Relaxed structures: Ge5Si11

Biaxial strain was applied to Ge5Si11 in the (010) plane. Positive strain is tensile. Indices refer to the conventional cell of the ordered crystal (Pm). On the hexagonal axes of the simpler crystal in which Si and Ge aren't told apart, (010) is of the type {11-20}. The atoms and the rest of the lattice relaxed, so that the only stress is the imposed one.

Ge5Si11 (Pm), relaxed in r2SCAN (VASP):
{"group": "Pm", "cell": {"a": 6.711, "b": 3.878, "c": 12.818, "beta": 90.01}, "sites": [["Ge", "1a", 0.1677, 0, 0.7218], ["Ge", "1a", 0.1721, 0, 0.5306], ["Ge", "1a", 0.8286, 0, 0.4711], ["Ge", "1a", 0.8366, 0, 0.2803], ["Ge", "1b", 0.663, 0.5, 0.2144], ["Si", "1a", 0.1671, 0, 0.0312], ["Si", "1a", 0.171, 0, 0.2172], ["Si", "1a", 0.8294, 0, 0.7822], ["Si", "1a", 0.8338, 0, 0.9677], ["Si", "1b", 0.331, 0.5, 0.2806], ["Si", "1b", 0.333, 0.5, 0.9694], ["Si", "1b", 0.3365, 0.5, 0.785], ["Si", "1b", 0.3376, 0.5, 0.466], ["Si", "1b", 0.6613, 0.5, 0.5347], ["Si", "1b", 0.6648, 0.5, 0.7204], ["Si", "1b", 0.6666, 0.5, 0.0273]]}

Ge5Si11 (Pm), -2% biaxial strain in the (010) plane, relaxed in r2SCAN (VASP):
{"group": "Pm", "cell": {"a": 6.577, "b": 3.915, "c": 12.566, "beta": 90.0}, "sites": [["Ge", "1a", 0.1697, 0, 0.7221], ["Ge", "1a", 0.1738, 0, 0.5301], ["Ge", "1a", 0.8268, 0, 0.4717], ["Ge", "1a", 0.8349, 0, 0.28], ["Ge", "1b", 0.6644, 0.5, 0.2149], ["Si", "1a", 0.1683, 0, 0.0309], ["Si", "1a", 0.1722, 0, 0.2177], ["Si", "1a", 0.8283, 0, 0.7817], ["Si", "1a", 0.8324, 0, 0.9682], ["Si", "1b", 0.329, 0.5, 0.2802], ["Si", "1b", 0.3312, 0.5, 0.97], ["Si", "1b", 0.3352, 0.5, 0.7846], ["Si", "1b", 0.3361, 0.5, 0.4663], ["Si", "1b", 0.6628, 0.5, 0.5343], ["Si", "1b", 0.6667, 0.5, 0.7208], ["Si", "1b", 0.6681, 0.5, 0.0267]]}

Ge5Si11 (Pm), -2% biaxial strain in the (010) plane, relaxed in PBE (VASP):
{"group": "Pm", "cell": {"a": 6.629, "b": 3.951, "c": 12.64, "beta": 90.01}, "sites": [["Ge", "1a", 0.1702, 0, 0.2772], ["Ge", "1a", 0.1747, 0, 0.4701], ["Ge", "1a", 0.8258, 0, 0.5276], ["Ge", "1a", 0.8352, 0, 0.7202], ["Ge", "1b", 0.6644, 0.5, 0.7858], ["Si", "1a", 0.1685, 0, 0.9694], ["Si", "1a", 0.1731, 0, 0.7826], ["Si", "1a", 0.8276, 0, 0.2183], ["Si", "1a", 0.8323, 0, 0.032], ["Si", "1b", 0.3286, 0.5, 0.7204], ["Si", "1b", 0.3311, 0.5, 0.0296], ["Si", "1b", 0.3354, 0.5, 0.2148], ["Si", "1b", 0.3362, 0.5, 0.5342], ["Si", "1b", 0.6618, 0.5, 0.4651], ["Si", "1b", 0.6666, 0.5, 0.2786], ["Si", "1b", 0.6684, 0.5, 0.9743]]}

Ge5Si11 (Pm), -1% biaxial strain in the (010) plane, relaxed in r2SCAN (VASP):
{"group": "Pm", "cell": {"a": 6.644, "b": 3.896, "c": 12.694, "beta": 90.0}, "sites": [["Ge", "1a", 0.1688, 0, 0.7219], ["Ge", "1a", 0.1728, 0, 0.5304], ["Ge", "1a", 0.8278, 0, 0.4714], ["Ge", "1a", 0.8358, 0, 0.2801], ["Ge", "1b", 0.6636, 0.5, 0.2146], ["Si", "1a", 0.1676, 0, 0.0311], ["Si", "1a", 0.1716, 0, 0.2174], ["Si", "1a", 0.829, 0, 0.782], ["Si", "1a", 0.8331, 0, 0.9679], ["Si", "1b", 0.33, 0.5, 0.2804], ["Si", "1b", 0.3321, 0.5, 0.9697], ["Si", "1b", 0.3359, 0.5, 0.7848], ["Si", "1b", 0.3369, 0.5, 0.4661], ["Si", "1b", 0.662, 0.5, 0.5345], ["Si", "1b", 0.6658, 0.5, 0.7206], ["Si", "1b", 0.6673, 0.5, 0.0271]]}

Ge5Si11 (Pm), -1% biaxial strain in the (010) plane, relaxed in PBE (VASP):
{"group": "Pm", "cell": {"a": 6.697, "b": 3.927, "c": 12.769, "beta": 90.01}, "sites": [["Ge", "1a", 0.169, 0, 0.2774], ["Ge", "1a", 0.1737, 0, 0.4698], ["Ge", "1a", 0.8272, 0, 0.5279], ["Ge", "1a", 0.8361, 0, 0.72], ["Ge", "1b", 0.6633, 0.5, 0.786], ["Si", "1a", 0.1676, 0, 0.9691], ["Si", "1a", 0.1721, 0, 0.7827], ["Si", "1a", 0.8283, 0, 0.2181], ["Si", "1a", 0.8333, 0, 0.0323], ["Si", "1b", 0.3298, 0.5, 0.72], ["Si", "1b", 0.3321, 0.5, 0.03], ["Si", "1b", 0.3363, 0.5, 0.2145], ["Si", "1b", 0.3375, 0.5, 0.5343], ["Si", "1b", 0.661, 0.5, 0.465], ["Si", "1b", 0.6653, 0.5, 0.279], ["Si", "1b", 0.6674, 0.5, 0.9739]]}

Ge5Si11 (Pm), +1% biaxial strain in the (010) plane, relaxed in r2SCAN (VASP):
{"group": "Pm", "cell": {"a": 6.778, "b": 3.863, "c": 12.95, "beta": 90.0}, "sites": [["Ge", "1a", 0.167, 0, 0.7217], ["Ge", "1a", 0.1715, 0, 0.5309], ["Ge", "1a", 0.8294, 0, 0.4709], ["Ge", "1a", 0.8373, 0, 0.2804], ["Ge", "1b", 0.6623, 0.5, 0.2142], ["Si", "1a", 0.1665, 0, 0.0314], ["Si", "1a", 0.1704, 0, 0.217], ["Si", "1a", 0.8298, 0, 0.7824], ["Si", "1a", 0.8342, 0, 0.9675], ["Si", "1b", 0.3316, 0.5, 0.2808], ["Si", "1b", 0.3337, 0.5, 0.9691], ["Si", "1b", 0.3371, 0.5, 0.7853], ["Si", "1b", 0.3384, 0.5, 0.4659], ["Si", "1b", 0.6608, 0.5, 0.5348], ["Si", "1b", 0.6641, 0.5, 0.7202], ["Si", "1b", 0.666, 0.5, 0.0275]]}

Ge5Si11 (Pm), +1% biaxial strain in the (010) plane, relaxed in PBE (VASP):
{"group": "Pm", "cell": {"a": 6.832, "b": 3.894, "c": 13.027, "beta": 90.01}, "sites": [["Ge", "1a", 0.1675, 0, 0.2777], ["Ge", "1a", 0.1722, 0, 0.4693], ["Ge", "1a", 0.8287, 0, 0.5285], ["Ge", "1a", 0.8376, 0, 0.7199], ["Ge", "1b", 0.6618, 0.5, 0.7865], ["Si", "1a", 0.1665, 0, 0.9688], ["Si", "1a", 0.171, 0, 0.7832], ["Si", "1a", 0.8293, 0, 0.2175], ["Si", "1a", 0.8343, 0, 0.0326], ["Si", "1b", 0.3313, 0.5, 0.7196], ["Si", "1b", 0.3336, 0.5, 0.0306], ["Si", "1b", 0.3377, 0.5, 0.2141], ["Si", "1b", 0.339, 0.5, 0.5345], ["Si", "1b", 0.6597, 0.5, 0.4646], ["Si", "1b", 0.6638, 0.5, 0.2793], ["Si", "1b", 0.6659, 0.5, 0.9733]]}

Ge5Si11 (Pm), +2% biaxial strain in the (010) plane, relaxed in r2SCAN (VASP):
{"group": "Pm", "cell": {"a": 6.845, "b": 3.849, "c": 13.078, "beta": 90.0}, "sites": [["Ge", "1a", 0.1666, 0, 0.7216], ["Ge", "1a", 0.1708, 0, 0.5311], ["Ge", "1a", 0.83, 0, 0.4707], ["Ge", "1a", 0.8377, 0, 0.2805], ["Ge", "1b", 0.6616, 0.5, 0.2139], ["Si", "1a", 0.1661, 0, 0.0315], ["Si", "1a", 0.1699, 0, 0.2169], ["Si", "1a", 0.8303, 0, 0.7826], ["Si", "1a", 0.8346, 0, 0.9674], ["Si", "1b", 0.3322, 0.5, 0.2809], ["Si", "1b", 0.3342, 0.5, 0.969], ["Si", "1b", 0.3377, 0.5, 0.7855], ["Si", "1b", 0.3389, 0.5, 0.4658], ["Si", "1b", 0.6602, 0.5, 0.5349], ["Si", "1b", 0.6636, 0.5, 0.7201], ["Si", "1b", 0.6654, 0.5, 0.0276]]}

Ge5Si11 (Pm), +2% biaxial strain in the (010) plane, relaxed in PBE (VASP):
{"group": "Pm", "cell": {"a": 6.899, "b": 3.881, "c": 13.156, "beta": 90.01}, "sites": [["Ge", "1a", 0.1669, 0, 0.2777], ["Ge", "1a", 0.1717, 0, 0.4691], ["Ge", "1a", 0.8294, 0, 0.5287], ["Ge", "1a", 0.8382, 0, 0.7198], ["Ge", "1b", 0.6612, 0.5, 0.7867], ["Si", "1a", 0.1661, 0, 0.9687], ["Si", "1a", 0.1705, 0, 0.7833], ["Si", "1a", 0.8296, 0, 0.2173], ["Si", "1a", 0.8346, 0, 0.0328], ["Si", "1b", 0.332, 0.5, 0.7195], ["Si", "1b", 0.3341, 0.5, 0.0308], ["Si", "1b", 0.3382, 0.5, 0.2139], ["Si", "1b", 0.3397, 0.5, 0.5346], ["Si", "1b", 0.6593, 0.5, 0.4645], ["Si", "1b", 0.6631, 0.5, 0.2794], ["Si", "1b", 0.6653, 0.5, 0.9732]]}

Ge5Si11 (Pm), +2% biaxial strain in the (010) plane, other dimensions held, relaxed in r2SCAN (VASP):
{"group": "Pm", "cell": {"a": 6.845, "b": 3.878, "c": 13.078, "beta": 90.0}, "sites": [["Ge", "1a", 0.167, 0, 0.7218], ["Ge", "1a", 0.1712, 0, 0.5309], ["Ge", "1a", 0.8296, 0, 0.4708], ["Ge", "1a", 0.8374, 0, 0.2803], ["Ge", "1b", 0.662, 0.5, 0.2141], ["Si", "1a", 0.1664, 0, 0.0314], ["Si", "1a", 0.1702, 0, 0.217], ["Si", "1a", 0.83, 0, 0.7825], ["Si", "1a", 0.8343, 0, 0.9675], ["Si", "1b", 0.3319, 0.5, 0.2808], ["Si", "1b", 0.334, 0.5, 0.9691], ["Si", "1b", 0.3375, 0.5, 0.7854], ["Si", "1b", 0.3386, 0.5, 0.4659], ["Si", "1b", 0.6605, 0.5, 0.5348], ["Si", "1b", 0.6639, 0.5, 0.7202], ["Si", "1b", 0.6657, 0.5, 0.0275]]}

Ge5Si11 (Pm), +2% biaxial strain in the (010) plane, other dimensions held, relaxed in PBE (VASP):
{"group": "Pm", "cell": {"a": 6.899, "b": 3.911, "c": 13.156, "beta": 90.01}, "sites": [["Ge", "1a", 0.1673, 0, 0.2776], ["Ge", "1a", 0.1721, 0, 0.4693], ["Ge", "1a", 0.829, 0, 0.5285], ["Ge", "1a", 0.8378, 0, 0.7199], ["Ge", "1b", 0.6616, 0.5, 0.7866], ["Si", "1a", 0.1664, 0, 0.9688], ["Si", "1a", 0.1708, 0, 0.7832], ["Si", "1a", 0.8293, 0, 0.2174], ["Si", "1a", 0.8343, 0, 0.0327], ["Si", "1b", 0.3316, 0.5, 0.7196], ["Si", "1b", 0.3338, 0.5, 0.0307], ["Si", "1b", 0.3379, 0.5, 0.214], ["Si", "1b", 0.3393, 0.5, 0.5346], ["Si", "1b", 0.6596, 0.5, 0.4646], ["Si", "1b", 0.6635, 0.5, 0.2793], ["Si", "1b", 0.6656, 0.5, 0.9733]]}
